Crystal record: LaSn2O6 (I-42m)

This crystal was modelled from LaTi2O6 (I-42m) by replacing Ti by Sn.

r2SCAN: meta-GGA DFT (VASP), gave the structure
MACE-MPA-0: machine-learned potential, relaxed for itself

Computing times, on virtual CPUs of a shared Intel Xeon server
Method | k-points | One run
r2SCAN (VASP) | 8×8×8 | 2.2 min on 4 CPUs
SCAN (VASP) | 8×8×8 | 12 min on 1 CPU
MACE-MPA-0 | n/a | under 1 s on 1 CPU
One run is the wall time to compute the 9-atom cell from scratch, at fixed geometry with those k-points, plus any analysis of its bands, orbitals and charges, which differs between methods.

A machine-learned potential finds that this structure, once disturbed, distorts and gains at least 6 meV per atom. The density of states is a broadened average over interpolated bands, and can be 20% or more from the value at the Fermi level itself.

Property | r2SCAN | MACE-MPA-0
Formation energy (eV/atom) | −2.064 | −2.023
Volume per atom (Å³) | 14.37 | 14.82
Density of states within 0.4 eV of E_F (states/eV per atom) | 0.72 | n/a

It has no band gap in r2SCAN, and the states at the Fermi level are mainly O p.

At 0 K, MACE-MPA-0 finds it unstable, with imaginary vibration at the zone centre (down to 112i cm⁻¹).

The crystal is tetragonal (I-42m). Its primitive cell in fractional coordinates:
a, b, c = 5.71, 5.71, 5.71 Å; α, β, γ = 121.13°, 121.13°, 88.06°
O 0.9619 0.9619 0.3856
O 0.4237 0.0381 0
O 0.0381 0.4237 0
O 0.5763 0.5763 0.6144
O 0 0.5 0.5
O 0.5 0 0.5
Sn 0.75 0.25 0.5
Sn 0.25 0.75 0.5
La 0 0 0